Trigonal MgMn2HfO6 from first principles

This crystal was derived from MgMn2SnO6 (R3) by replacing Sn by Hf.

We optimised the atoms and lattice with plane-wave r2SCAN in VASP, keeping the symmetry. For comparison we relaxed it with PBEsol (VASP) and the machine-learned potential MACE-MPA-0.

Computing times, on virtual CPUs of a shared Intel Xeon server
Method | k-points | One run
r2SCAN (VASP) | 8×8×8 | 4.2 min on 16 CPUs
PBEsol (VASP) | 8×8×8 | 3.7 min on 6 CPUs
MACE-MPA-0 | n/a | under 1 s on 1 CPU
One run is the wall time to compute the 10-atom cell from scratch, at fixed geometry with those k-points, plus any analysis of its bands, orbitals and charges, which differs between methods.

The formation energy's elemental references include antiferromagnetic fcc Mn. Bulk MgMn2HfO6 was computed with parallel spins. At its relaxed geometry under PBEsol, one antiparallel start ends within 15 meV per magnetic atom, so the true order is left open.

The crystal is trigonal, R3 (No. 146, hexagonal axes), with a = 5.157 Å, c = 13.979 Å. Its sites are O 9b (0.2947, 0.0039, 0.1134), 9b (0.3031, 0.3419, 0.2741); Mg 3a (0, 0, 0.0016); Mn 3a (0, 0, 0.2055), 3a (0, 0, 0.7130); Hf 3a (0, 0, 0.5062).

At 0 K, MACE-MPA-0 finds no imaginary vibration in a supercell of 80 atoms.

Band gap (eV): r2SCAN gives 0.36, PBEsol gives 0.00
Formation energy (eV/atom): r2SCAN gives −2.787, PBEsol gives −2.458
Spin moment per atom (μB): r2SCAN gives 0.80, PBEsol gives 0.80
Volume per atom (Å³): r2SCAN gives 10.73, PBEsol gives 10.57, MACE-MPA-0 gives 11.30
Bulk modulus (GPa): MACE-MPA-0 gives 146
Harmonic-mean electron mass (m_e): r2SCAN gives 1.802

In r2SCAN the valence edge is mainly Mn d and O p; the conduction edge is mainly Mn d and O p. PBEsol+DMFT in the program w2dynamics has no result, as it moved more charge than its fixed density allows.